Computed properties of TiCu4Cd (F-43m)

TiCu4Cd was built from ZrCu4Zn (F-43m) by replacing Zn by Cd, then replacing Zr by Ti.

How was it computed?
We optimised the atoms and lattice with plane-wave r2SCAN in our DFT code, keeping the symmetry. For comparison we relaxed it with the hybrid HSE06 (our DFT code) and PBEsol (our DFT code).

Computing times, on virtual CPUs of a shared AMD EPYC server
Method | k-points | One run
r2SCAN (our DFT code) | 9×9×9 | 33 s on 1 CPU
PBEsol (our DFT code) | 9×9×9 | 22 s on 1 CPU
r2SCAN (our DFT code, second run) | 9×9×9 | 22 s on 1 CPU
r2SCAN-L (VASP) | 9×9×9 | not given
HSE06 (our DFT code) | 7×7×7 | 43 s on 4 CPUs
RPA@r2SCAN (VASP) | n/a | not given
One run is the wall time to compute the 6-atom cell from scratch, at fixed geometry with those k-points, plus any analysis of its bands, orbitals and charges, which differs between methods. The RPA's time for a cell covers about twenty starts of its program, on the primitive cell and several k-meshes, which count as one run.

HSE06 tends to make a metal's bands too wide and its moments too large, so a GGA is often nearer to measurement. The density of states is a broadened average over interpolated bands, and can be 20% or more from the value at the Fermi level itself.

Where are the atoms?
The crystal is cubic (F-43m). Its primitive cell in JSON:
{"lattice_angstrom": [[0.0, 3.437, 3.437], [3.437, 0.0, 3.437], [3.437, 3.437, 0.0]], "species": ["Cu", "Cu", "Cu", "Cu", "Cd", "Ti"], "fractional": [[0.3748, 0.8757, 0.3748], [0.3748, 0.3748, 0.8757], [0.3748, 0.3748, 0.3748], [0.8757, 0.3748, 0.3748], [0.75, 0.75, 0.75], [0.0, 0.0, 0.0]]}

What does the calculation predict?
Property | Method and value
Formation energy (eV/atom) | r2SCAN gives −0.061, HSE06 gives −0.008, PBEsol gives −0.072
Volume per atom (Å³) | r2SCAN gives 13.53, HSE06 gives 13.87, PBEsol gives 13.32
Bulk modulus (GPa) | r2SCAN gives 143, HSE06 gives 125, PBEsol gives 148
Density of states at E_F (states/eV per atom) | r2SCAN gives 0.33, HSE06 gives 0.22, PBEsol gives 0.35
Shear modulus (GPa) | r2SCAN gives 69, HSE06 gives 57, PBEsol gives 70
Debye temperature from elasticity (K) | r2SCAN gives 397, HSE06 gives 363, PBEsol gives 401

It has no band gap in r2SCAN. It has none in HSE06 either.

What is known of its stability?
At 0 K, PBEsol finds no imaginary vibration at the zone centre. The RPA's numerical error is about 5 meV per atom in a crystal with a clear gap and 15 in one without, or at times three times that, so it doesn't resolve smaller differences. In RPA@r2SCAN (VASP), at the r2SCAN geometry, this crystal's formation energy from the elements is −0.070 eV/atom.